Tetragonal Ti3Ru2Fe from first principles

The starting structure is a calculated one from the Alexandria database (agm003435732).

Method
The geometry is from r2SCAN (VASP, 450 eV cutoff) under symmetry constraints. Single-point runs followed with rev-vdW-DF2 (VASP). Values from PBEsol (GPAW) and the machine-learned potential MACE-MPA-0 follow a separate relaxation.

Computing times, on virtual CPUs of a shared AMD EPYC server
Method | k-points | One run
r2SCAN (VASP) | 12×12×4 | not given
r2SCAN (GPAW) | 12×12×4 | 3.4 min on 8 CPUs
PBEsol (GPAW) | 12×12×4 | 2 min on 4 CPUs
rev-vdW-DF2 (VASP) | 12×12×4 | not given
OFR2 (VASP) | 12×12×4 | not given
MS2 (VASP) | 12×12×4 | not given
MACE-MPA-0 | n/a | under 1 s on 1 CPU
One run is the wall time to compute the 6-atom cell from scratch, at fixed geometry with those k-points, plus any analysis of its bands, orbitals and charges, which differs between methods.

The properties listed below are for a state with no moment on Fe. The density of states is a broadened average over interpolated bands, and can be 20% or more from the value at the Fermi level itself. The k-mesh alone can make changes of about 3% in the density of states, so its trend here is hardly resolved.

Properties
Formation energy (eV/atom): r2SCAN gives −0.634, PBEsol gives −0.640, MACE-MPA-0 gives −0.634
Volume per atom (Å³): r2SCAN gives 13.92, PBEsol gives 13.62, MACE-MPA-0 gives 14.08
Bulk modulus (GPa): MACE-MPA-0 gives 200
Density of states at E_F (states/eV per atom): r2SCAN gives 0.24, PBEsol gives 0.32, rev-vdW-DF2 gives 0.35

It has no band gap in r2SCAN, and the states at the Fermi level are mainly Ti d and Fe d.

Stability
At 0 K, MACE-MPA-0 finds no imaginary vibration in a supercell of 24 atoms.

Structure
The crystal is tetragonal (P4/mmm). Its primitive cell in POSCAR format:
Ti3Ru2Fe
1.0
3.0331 0 0
0 3.0331 0
0 0 9.08
Ti Fe Ru
3 1 2
Direct
0 0 0
0 0 0.3397
0 0 0.6603
0.5 0.5 0.5
0.5 0.5 0.1703
0.5 0.5 0.8297